Relaxed structures: Sc4InN5

In Sc4InN5, every In atom was replaced by Al, Ga or Y. Each began in the structure of Sc4InN5, and the atoms and the lattice relaxed within its symmetry.

Sc4InN5 (Immm), relaxed in r2SCAN (our DFT code):
{"group": "Immm", "cell": {"a": 3.211, "b": 4.533, "c": 15.989}, "sites": [["In", "2a", 0, 0, 0], ["N", "2d", 0, 0.5, 0], ["N", "4j", 0, 0.5, 0.199], ["N", "4j", 0, 0.5, 0.3949], ["Sc", "4i", 0, 0, 0.2003], ["Sc", "4i", 0, 0, 0.3991]]}

Sc4InN5 (Immm), relaxed in r2SCAN+rVV10 (our DFT code):
{"group": "Immm", "cell": {"a": 3.204, "b": 4.523, "c": 15.954}, "sites": [["In", "2a", 0, 0, 0], ["N", "2d", 0, 0.5, 0], ["N", "4j", 0, 0.5, 0.199], ["N", "4j", 0, 0.5, 0.3949], ["Sc", "4i", 0, 0, 0.2003], ["Sc", "4i", 0, 0, 0.3992]]}

Sc4InN5 (Immm), relaxed in LDA (SIESTA):
{"group": "Immm", "cell": {"a": 3.174, "b": 4.475, "c": 15.79}, "sites": [["In", "2a", 0, 0, 0], ["N", "2d", 0, 0.5, 0], ["N", "4j", 0, 0.5, 0.1988], ["N", "4j", 0, 0.5, 0.3936], ["Sc", "4i", 0, 0, 0.2006], ["Sc", "4i", 0, 0, 0.3989]]}

Sc4AlN5 (Immm), relaxed in r2SCAN+rVV10 (our DFT code):
{"group": "Immm", "cell": {"a": 3.109, "b": 4.45, "c": 15.542}, "sites": [["Al", "2a", 0, 0, 0], ["N", "2d", 0, 0.5, 0], ["N", "4j", 0, 0.5, 0.2005], ["N", "4j", 0, 0.5, 0.4078], ["Sc", "4i", 0, 0, 0.1976], ["Sc", "4i", 0, 0, 0.4026]]}

Sc4GaN5 (Immm), relaxed in r2SCAN+rVV10 (our DFT code):
{"group": "Immm", "cell": {"a": 3.139, "b": 4.475, "c": 15.599}, "sites": [["Ga", "2a", 0, 0, 0], ["N", "2d", 0, 0.5, 0], ["N", "4j", 0, 0.5, 0.2001], ["N", "4j", 0, 0.5, 0.4041], ["Sc", "4i", 0, 0, 0.1984], ["Sc", "4i", 0, 0, 0.4023]]}

Sc4YN5 (Immm), relaxed in r2SCAN+rVV10 (our DFT code):
{"group": "Immm", "cell": {"a": 3.227, "b": 4.59, "c": 16.183}, "sites": [["N", "2d", 0, 0.5, 0], ["N", "4j", 0, 0.5, 0.1994], ["N", "4j", 0, 0.5, 0.393], ["Sc", "4i", 0, 0, 0.2018], ["Sc", "4i", 0, 0, 0.3966], ["Y", "2a", 0, 0, 0]]}

Sc4GaN5 (Immm), held on the lattice of Sc4InN5, relaxed in r2SCAN (our DFT code):
{"group": "Immm", "cell": {"a": 3.211, "b": 4.533, "c": 15.989}, "sites": [["Ga", "2a", 0, 0, 0], ["N", "2d", 0, 0.5, 0], ["N", "4j", 0, 0.5, 0.2001], ["N", "4j", 0, 0.5, 0.4037], ["Sc", "4i", 0, 0, 0.1988], ["Sc", "4i", 0, 0, 0.4026]]}

Sc4GaN5 (Immm), held on the lattice of Sc4InN5, relaxed in r2SCAN+rVV10 (our DFT code):
{"group": "Immm", "cell": {"a": 3.204, "b": 4.523, "c": 15.954}, "sites": [["Ga", "2a", 0, 0, 0], ["N", "2d", 0, 0.5, 0], ["N", "4j", 0, 0.5, 0.2001], ["N", "4j", 0, 0.5, 0.4037], ["Sc", "4i", 0, 0, 0.1988], ["Sc", "4i", 0, 0, 0.4025]]}
